LaInS3 (Pnma)

This crystal was modelled from YInO3 (Pnma) by replacing O by S, then replacing Y by La.

r2SCAN: meta-GGA DFT (our DFT code), gave the structure
HSE06: hybrid DFT (our DFT code), at the r2SCAN geometry
PBEsol: plane-wave DFT (our DFT code), relaxed for itself
PET-OMat-S: machine-learned potential, relaxed for itself

Computing times, on virtual CPUs of a shared AMD EPYC server
Method | k-points | One run
r2SCAN (our DFT code) | 3×2×4 | 68 s on 1 CPU
PBEsol (our DFT code) | 3×2×4 | 34 s on 1 CPU
mBEEF (VASP) | 3×2×4 | not given
r2SCAN+SOC (our DFT code) | 3×2×4 | 44 s on 4 CPUs
Hartree-Fock (our DFT code) | 2×1×2 | 1.8 min on 1 CPU
HSE06 (our DFT code) | 2×1×2 | 59 s on 1 CPU
PET-OMat-S | n/a | under 1 s on 1 CPU
One run is the wall time to compute the 20-atom cell from scratch, at fixed geometry with those k-points, plus any analysis of its bands, orbitals and charges, which differs between methods.

The formation energy's elemental references include the S8 molecule.

Orthorhombic, Pnma (No. 62), with a = 7.353 Å, b = 9.641 Å, c = 6.661 Å
S 4c (0.039, 3/4, 0.134), 8d (0.318, 0.060, 0.178)
La 4c (0.102, 1/4, 0.460)
In 4a (0, 0, 0)

La has 8 S at 2.88 to 3.38 Å; In has 6 S at 2.59 to 2.69 Å.

At 0 K, r2SCAN finds no imaginary vibration at the zone centre.

Property | r2SCAN | HSE06 | PBEsol | PET-OMat-S
Band gap (eV) | 1.98 | 2.45 | 1.57 | n/a
Formation energy (eV/atom) | −1.657 | n/a | −1.410 | −1.361
Volume per atom (Å³) | 23.61 | n/a | 22.80 | 23.93
Mean static permittivity | 23.1 | n/a | 24.5 | n/a
Bulk modulus (GPa) | n/a | n/a | 70 | 62
Harmonic-mean electron mass (m_e) | 1.154 | n/a | 0.814 | n/a
Harmonic-mean hole mass (m_e) | 0.62 | n/a | 0.53 | n/a
Mean electronic permittivity | 7.36 | n/a | 8.68 | n/a
Shear modulus (GPa) | n/a | n/a | 26 | 23

In r2SCAN the valence edge is mainly S p; the conduction edge is mainly In s and S p. Hartree-Fock typically makes a semiconductor's gap 5.9 eV too wide. Hartree-Fock in our DFT code disagrees on the band gap, giving 8.60 eV.